Relaxed structures from a DFT study of C on Al's site in AlN (P63mc); neutral, C relaxed off the site

They can include metastable forms, forms that only their symmetry keeps from distorting, and reference structures, such as a clean host or a free molecule. Many lattices were held, and may come from another functional.

A supercell with the defect (35 Al, 1 C and 36 N atoms, net moment 1 μB), relaxed in r2SCAN:
72
Lattice="9.3154 0 0 4.6577 8.0673 0 0 0 9.952" pbc="T T T"
Al 3.103 1.847 0.045
Al 7.766 4.41 0.031
Al 4.683 4.497 0.013
Al 10.913 4.454 0.045
Al 6.149 7.21 0.031
Al 9.301 7.164 0.012
C 9.787 2.065 0.217
N 9.435 1.862 1.651
N 3.136 1.814 1.929
N 6.209 1.809 1.891
N 4.679 4.494 1.916
N 7.781 4.479 1.915
N 10.902 4.498 1.929
N 6.217 7.188 1.915
N 9.32 7.174 1.915
N 12.434 7.161 1.891
Al 7.796 0.916 2.33
Al 1.601 0.911 2.481
Al 4.681 0.901 2.502
Al 3.135 3.603 2.525
Al 6.224 3.588 2.503
Al 9.352 3.62 2.481
Al 4.667 6.286 2.503
Al 7.771 6.28 2.504
Al 10.883 6.293 2.503
N 7.798 0.918 4.284
N 1.551 0.913 4.373
N 4.662 0.9 4.399
N 3.121 3.596 4.418
N 6.229 3.598 4.4
N 9.328 3.577 4.373
N 4.677 6.286 4.4
N 7.766 6.277 4.413
N 10.872 6.278 4.399
Al 3.106 1.798 4.998
Al 6.231 1.791 4.954
Al 9.307 1.788 4.98
Al 4.674 4.492 4.996
Al 7.78 4.478 5.004
Al 10.872 4.481 4.998
Al 6.215 7.189 5.004
Al 9.321 7.175 4.996
Al 12.429 7.191 4.954
N 6.188 1.789 6.847
N 12.406 7.153 6.847
N 3.067 1.787 6.905
N 9.268 1.765 6.865
N 4.665 4.486 6.889
N 7.788 4.464 6.929
N 10.844 4.452 6.905
N 6.208 7.202 6.928
N 9.304 7.164 6.893
Al 1.488 0.94 7.516
Al 4.643 0.895 7.476
Al 7.718 0.871 7.524
Al 9.321 3.508 7.516
Al 3.113 3.59 7.478
Al 6.212 3.568 7.473
Al 4.643 6.285 7.473
Al 7.76 6.273 7.499
Al 10.859 6.264 7.476
N 7.561 0.781 9.324
N 4.571 0.89 9.373
N 3.141 3.607 9.374
N 6.212 3.573 9.369
N 10.818 6.205 9.373
N 4.647 6.284 9.369
N 7.735 6.259 9.4
N 1.399 1.094 9.495
N 9.409 3.355 9.494
Al 6.185 1.76 9.933
Al 12.379 7.166 9.933

A supercell with the defect (95 Al, 1 C and 96 N atoms, net moment 1 μB), relaxed in r2SCAN:
192
Lattice="12.4205 0 0 6.2102 10.7565 0 0 0 14.928" pbc="T T T"
Al 3.116 1.847 0.044
Al 6.186 1.796 0.012
Al 10.877 4.388 0.031
Al 4.686 4.499 0.015
Al 7.772 4.479 0.009
Al 14.025 4.464 0.044
Al 15.516 7.149 0.012
Al 6.213 7.181 0.009
Al 9.314 7.171 0.007
Al 12.418 7.153 0.017
Al 7.686 9.915 0.03
Al 10.851 9.867 0.017
C 12.903 2.071 0.215
N 12.546 1.866 1.646
N 3.142 1.814 1.926
N 6.216 1.8 1.912
N 9.312 1.806 1.885
N 4.678 4.494 1.914
N 7.774 4.489 1.908
N 10.885 4.471 1.913
N 14.01 4.504 1.926
N 6.222 7.177 1.908
N 9.324 7.176 1.904
N 12.427 7.17 1.914
N 15.535 7.172 1.912
N 7.762 9.88 1.913
N 10.87 9.867 1.913
N 13.973 9.86 1.901
N 17.088 9.85 1.885
Al 10.9 0.915 2.319
Al 1.601 0.912 2.475
Al 4.68 0.899 2.51
Al 7.775 0.898 2.483
Al 3.135 3.603 2.519
Al 6.226 3.591 2.502
Al 9.32 3.583 2.491
Al 12.458 3.62 2.475
Al 4.67 6.285 2.502
Al 7.771 6.279 2.498
Al 10.874 6.276 2.494
Al 13.987 6.293 2.51
Al 6.21 8.969 2.49
Al 9.319 8.969 2.493
Al 12.425 8.967 2.497
Al 15.533 8.973 2.483
N 10.914 0.923 4.282
N 1.556 0.913 4.365
N 4.667 0.899 4.405
N 7.775 0.9 4.385
N 3.121 3.595 4.408
N 6.221 3.591 4.401
N 9.325 3.594 4.386
N 12.437 3.581 4.365
N 4.667 6.282 4.401
N 7.772 6.28 4.397
N 10.875 6.277 4.393
N 13.98 6.282 4.405
N 6.222 8.968 4.386
N 9.321 8.969 4.393
N 12.425 8.966 4.397
N 15.535 8.973 4.385
Al 9.343 1.792 4.939
Al 17.091 9.885 4.939
Al 3.115 1.8 4.986
Al 6.224 1.796 4.986
Al 12.428 1.797 4.975
Al 4.672 4.49 4.996
Al 7.774 4.486 4.986
Al 10.877 4.482 4.974
Al 13.984 4.487 4.986
Al 6.219 7.179 4.986
Al 9.322 7.175 4.988
Al 12.424 7.175 4.991
Al 15.535 7.182 4.986
Al 7.768 9.868 4.974
Al 10.873 9.862 4.991
Al 13.98 9.864 4.977
N 3.104 1.794 6.884
N 6.212 1.794 6.884
N 9.326 1.79 6.851
N 12.422 1.793 6.87
N 4.661 4.484 6.893
N 7.77 4.483 6.885
N 10.877 4.481 6.874
N 13.973 4.48 6.884
N 6.215 7.176 6.885
N 9.32 7.174 6.889
N 12.421 7.17 6.891
N 15.527 7.172 6.884
N 7.767 9.868 6.874
N 10.867 9.861 6.891
N 13.972 9.86 6.876
N 17.081 9.87 6.851
Al 1.553 0.899 7.476
Al 4.658 0.899 7.478
Al 7.77 0.898 7.46
Al 10.868 0.897 7.464
Al 3.106 3.586 7.481
Al 6.217 3.587 7.476
Al 9.325 3.582 7.465
Al 12.422 3.585 7.476
Al 4.662 6.28 7.476
Al 7.767 6.277 7.478
Al 10.87 6.271 7.482
Al 13.975 6.274 7.478
Al 6.212 8.974 7.465
Al 9.313 8.968 7.482
Al 12.422 8.965 7.476
Al 15.53 8.97 7.46
N 1.544 0.899 9.374
N 4.646 0.899 9.38
N 7.757 0.894 9.359
N 10.858 0.891 9.354
N 3.1 3.583 9.385
N 6.212 3.586 9.373
N 9.322 3.585 9.368
N 12.418 3.577 9.374
N 4.659 6.276 9.373
N 7.765 6.276 9.378
N 10.865 6.264 9.387
N 13.969 6.264 9.381
N 6.212 8.97 9.368
N 9.305 8.967 9.387
N 12.414 8.96 9.376
N 15.52 8.96 9.359
Al 3.09 1.79 9.98
Al 6.206 1.791 9.961
Al 9.308 1.787 9.959
Al 12.4 1.781 9.962
Al 4.658 4.482 9.962
Al 7.766 4.48 9.962
Al 10.873 4.468 9.983
Al 13.963 4.471 9.98
Al 6.21 7.175 9.961
Al 9.315 7.171 9.975
Al 12.418 7.167 9.97
Al 15.522 7.169 9.961
Al 7.754 9.872 9.983
Al 10.863 9.86 9.969
Al 13.97 9.859 9.959
Al 17.069 9.857 9.959
N 9.287 1.79 11.84
N 12.375 1.766 11.849
N 17.062 9.837 11.84
N 3.068 1.787 11.892
N 6.189 1.79 11.858
N 4.656 4.481 11.859
N 7.765 4.481 11.861
N 10.888 4.453 11.904
N 13.95 4.453 11.892
N 6.211 7.173 11.86
N 9.318 7.173 11.881
N 12.414 7.16 11.869
N 15.513 7.154 11.858
N 7.748 9.892 11.904
N 10.855 9.859 11.869
N 13.959 9.852 11.857
Al 6.211 3.583 12.448
Al 4.656 6.277 12.448
Al 1.482 0.938 12.491
Al 4.638 0.897 12.455
Al 7.748 0.89 12.452
Al 10.824 0.871 12.504
Al 12.421 3.504 12.491
Al 3.11 3.588 12.459
Al 9.309 3.565 12.454
Al 7.76 6.273 12.454
Al 10.87 6.256 12.466
Al 13.964 6.258 12.455
Al 6.189 8.969 12.454
Al 9.3 8.975 12.466
Al 12.409 8.957 12.453
Al 15.513 8.954 12.452
N 10.689 0.794 14.308
N 7.695 0.887 14.344
N 6.217 3.589 14.348
N 9.31 3.569 14.347
N 4.663 6.28 14.348
N 15.483 8.91 14.344
N 6.193 8.968 14.347
N 4.616 0.903 14.355
N 3.143 3.608 14.354
N 10.882 6.214 14.367
N 13.958 6.235 14.355
N 7.764 6.276 14.351
N 12.391 8.947 14.353
N 9.27 9.006 14.367
N 1.406 1.098 14.471
N 12.521 3.358 14.471
Al 9.293 1.755 14.903
Al 13.959 9.852 14.925
Al 17.034 9.861 14.903

A supercell with the defect (35 Al, 1 C and 36 N atoms, net moment 1 μB), relaxed in HSE06 with r2SCAN's correction to the forces for the k-mesh:
72
Lattice="9.3133 0 0 4.6567 8.0656 0 0 0 9.9491" pbc="T T T"
Al 3.099 1.848 0.046
Al 7.764 4.407 0.032
Al 10.91 4.449 0.046
Al 4.682 4.496 0.012
Al 6.146 7.21 0.032
Al 9.299 7.162 0.011
C 9.816 2.083 0.227
N 9.438 1.864 1.639
N 3.136 1.814 1.929
N 6.208 1.809 1.89
N 4.678 4.493 1.915
N 7.78 4.477 1.914
N 10.9 4.498 1.929
N 6.215 7.187 1.914
N 9.318 7.172 1.914
N 12.432 7.159 1.89
Al 7.795 0.916 2.325
Al 1.601 0.912 2.479
Al 4.681 0.901 2.502
Al 3.134 3.602 2.524
Al 6.223 3.588 2.502
Al 9.351 3.62 2.479
Al 4.666 6.284 2.502
Al 7.769 6.278 2.503
Al 10.881 6.292 2.502
N 7.797 0.918 4.28
N 1.55 0.914 4.371
N 4.661 0.9 4.398
N 3.121 3.595 4.418
N 6.228 3.598 4.399
N 9.326 3.576 4.371
N 4.676 6.285 4.399
N 7.764 6.276 4.412
N 10.87 6.277 4.398
Al 3.105 1.797 4.997
Al 6.23 1.79 4.952
Al 9.304 1.788 4.979
Al 4.673 4.491 4.994
Al 7.779 4.476 5.003
Al 10.87 4.48 4.997
Al 6.214 7.188 5.003
Al 9.319 7.173 4.995
Al 12.426 7.19 4.952
N 6.185 1.788 6.844
N 12.403 7.151 6.844
N 3.065 1.786 6.903
N 9.264 1.764 6.863
N 10.841 4.449 6.904
N 4.665 4.485 6.886
N 7.788 4.462 6.928
N 6.206 7.201 6.928
N 9.301 7.162 6.891
Al 1.486 0.942 7.515
Al 4.641 0.894 7.474
Al 7.714 0.87 7.523
Al 9.32 3.505 7.515
Al 3.112 3.59 7.474
Al 6.211 3.566 7.47
Al 4.641 6.284 7.47
Al 7.757 6.271 7.497
Al 10.856 6.262 7.474
N 7.557 0.78 9.323
N 4.566 0.89 9.371
N 3.141 3.607 9.37
N 6.211 3.572 9.366
N 10.814 6.2 9.371
N 4.645 6.283 9.366
N 7.732 6.257 9.398
N 1.389 1.1 9.495
N 9.407 3.343 9.495
Al 6.181 1.758 9.929
Al 12.374 7.163 9.929

A supercell with the defect (35 Al, 1 C and 36 N atoms, net moment 1 μB), relaxed in PBEsol with r2SCAN's correction to the forces for the k-mesh:
72
Lattice="9.3391 0 0 4.6695 8.0879 0 0 0 9.9644" pbc="T T T"
Al 3.104 1.853 0.045
Al 7.788 4.418 0.028
Al 4.695 4.508 0.011
Al 10.939 4.459 0.045
Al 6.164 7.232 0.028
Al 9.324 7.182 0.011
C 9.836 2.085 0.223
N 9.466 1.87 1.631
N 3.144 1.818 1.933
N 6.222 1.814 1.894
N 4.69 4.504 1.919
N 7.8 4.489 1.917
N 10.929 4.509 1.933
N 6.232 7.206 1.917
N 9.343 7.191 1.918
N 12.465 7.176 1.894
Al 7.818 0.92 2.322
Al 1.603 0.914 2.483
Al 4.692 0.903 2.506
Al 3.141 3.611 2.527
Al 6.239 3.598 2.506
Al 9.375 3.628 2.483
Al 4.679 6.301 2.506
Al 7.79 6.295 2.505
Al 10.91 6.309 2.506
N 7.819 0.921 4.282
N 1.554 0.916 4.379
N 4.674 0.903 4.407
N 3.129 3.605 4.426
N 6.246 3.608 4.407
N 9.352 3.585 4.379
N 4.69 6.303 4.407
N 7.785 6.293 4.419
N 10.901 6.294 4.407
Al 3.114 1.802 5.004
Al 6.25 1.795 4.958
Al 9.33 1.792 4.986
Al 4.687 4.504 5.001
Al 7.801 4.489 5.01
Al 10.899 4.493 5.004
Al 6.231 7.208 5.01
Al 9.344 7.193 5.002
Al 12.461 7.212 4.958
N 3.073 1.79 6.915
N 6.205 1.791 6.857
N 9.289 1.768 6.874
N 4.678 4.497 6.897
N 7.81 4.475 6.939
N 10.87 4.462 6.916
N 6.224 7.221 6.939
N 9.327 7.182 6.902
N 12.437 7.174 6.857
Al 1.491 0.944 7.528
Al 4.655 0.897 7.484
Al 7.739 0.874 7.539
Al 9.345 3.515 7.528
Al 3.121 3.6 7.484
Al 6.228 3.576 7.481
Al 4.655 6.302 7.481
Al 7.779 6.289 7.508
Al 10.886 6.28 7.484
N 7.597 0.793 9.352
N 4.58 0.893 9.385
N 3.15 3.617 9.383
N 6.227 3.581 9.381
N 10.845 6.219 9.385
N 4.658 6.3 9.381
N 7.753 6.275 9.414
N 1.383 1.107 9.51
N 9.431 3.342 9.509
Al 6.197 1.765 9.946
Al 12.409 7.181 9.946
